Computed properties of Zr2NiIr3 (R-3m)

This crystal was built from ZrCo2 (Fd-3m) by replacing Co by Ni, then replacing 75% of the Ni by Ir in an ordered pattern.

How was it computed?
The geometry is from r2SCAN (VASP, 450 eV cutoff) under symmetry constraints. Single-point runs followed with the hybrid HSE06 (VASP). Values from the machine-learned potential PET-OMat-S and mBEEF (VASP) follow a separate relaxation.

Computing times, on virtual CPUs of a shared Intel Xeon server
Method | k-points | One run
r2SCAN (VASP) | 9×9×9 | not given
r2SCAN (GPAW) | 9×9×9 | 3.6 min on 8 CPUs
r2SCAN+rVV10 (VASP) | 9×9×9 | not given
mBEEF (VASP) | 9×9×9 | not given
HSE06 (VASP) | 8×8×8 | not given
PET-OMat-S | n/a | under 1 s on 1 CPU
PBEsol+DMFT (w2dynamics) | 10×10×10 | not given
One run is the wall time to compute the 6-atom cell from scratch, at fixed geometry with those k-points, plus any analysis of its bands, orbitals and charges, which differs between methods. HSE06 (VASP) takes its exact exchange from every second k-point along each axis. DMFT's k-points and times are for primitive cells, which can have fewer atoms, and one run covers its bands and all the iterations of its loop.

A machine-learned potential finds that this structure, once disturbed, distorts and gains at least 23 meV per atom. The properties listed below are for a state with no moment on Ni. HSE06 tends to make a metal's bands too wide and its moments too large, so a GGA is often nearer to measurement. mBEEF is a meta-GGA that was fitted to molecules, solids and adsorption together. The density of states is a broadened average over interpolated bands, and can be 20% or more from the value at the Fermi level itself.

Where are the atoms?
The crystal is trigonal (R-3m). Its primitive cell in POSCAR format:
Zr2NiIr3
1.0
0 3.7244 3.7244
3.5514 0.173 3.5514
3.7244 3.7244 0
Ir Ni Zr
3 1 2
Direct
0.625 0.625 0.625
0.125 0.625 0.625
0.625 0.625 0.125
0.625 0.125 0.625
0.9981 0.0057 0.9981
0.2519 0.2443 0.2519

What is known of its stability?
At 0 K, PET-OMat-S finds it unstable, with imaginary vibration at the zone centre (down to 67i cm⁻¹).

What does the calculation predict?
Formation energy (eV/atom): r2SCAN gives −0.746, PET-OMat-S gives −0.688, mBEEF gives −0.774
Volume per atom (Å³): r2SCAN gives 16.02, PET-OMat-S gives 16.22, mBEEF gives 15.52
Bulk modulus (GPa): PET-OMat-S gives 218
Density of states within 0.4 eV of E_F (states/eV per atom): r2SCAN gives 0.93, HSE06 gives 0.73, mBEEF gives 0.90

It has no band gap in r2SCAN, and the states at the Fermi level are mainly Ir d, Zr d and Ni d. It has none in HSE06 either. Dynamical mean-field theory (PBEsol+DMFT in w2dynamics; U = 8.5 eV and J = 0.93 eV on Ni d) describes the paramagnet at 600 K. Such results depend on U and J. The paramagnet is a Fermi liquid. It has a mass enhancement of 1.1 and no large unscreened d moment.